Relaxed structures: SnSiO4

Biaxial strain was applied to SnSiO4 in the (001) plane. Positive strain is tensile. Indices refer to the conventional cell of the ordered crystal (Cmmm). On the tetragonal axes of the simpler crystal in which Si and Sn aren't told apart, (001) is of the type {001}. The atoms and the rest of the lattice relaxed, so that the only stress is the imposed one.

SnSiO4 (Cmmm), +0.8% biaxial strain in the (001) plane, relaxed in PBEsol (GPAW):
{"group": "Cmmm", "cell": {"a": 6.329, "b": 6.487, "c": 2.941}, "sites": [["O", "4h", 0.2179, 0, 0.5], ["O", "4i", 0, 0.3229, 0], ["Si", "2c", 0, 0.5, 0.5], ["Sn", "2a", 0, 0, 0]]}

SnSiO4 (Cmmm), +1.6% biaxial strain in the (001) plane, relaxed in PBEsol (GPAW):
{"group": "Cmmm", "cell": {"a": 6.379, "b": 6.539, "c": 2.927}, "sites": [["O", "4h", 0.2177, 0, 0.5], ["O", "4i", 0, 0.3235, 0], ["Si", "2c", 0, 0.5, 0.5], ["Sn", "2a", 0, 0, 0]]}

SnSiO4 (Cmmm), +2.4% biaxial strain in the (001) plane, relaxed in PBEsol (GPAW):
{"group": "Cmmm", "cell": {"a": 6.429, "b": 6.59, "c": 2.913}, "sites": [["O", "4h", 0.2172, 0, 0.5], ["O", "4i", 0, 0.3242, 0], ["Si", "2c", 0, 0.5, 0.5], ["Sn", "2a", 0, 0, 0]]}

SnSiO4 (Cmmm), +2.4% biaxial strain in the (001) plane, other dimensions held, relaxed in PBEsol (GPAW):
{"group": "Cmmm", "cell": {"a": 6.429, "b": 6.59, "c": 2.956}, "sites": [["O", "4h", 0.2168, 0, 0.5], ["O", "4i", 0, 0.3243, 0], ["Si", "2c", 0, 0.5, 0.5], ["Sn", "2a", 0, 0, 0]]}
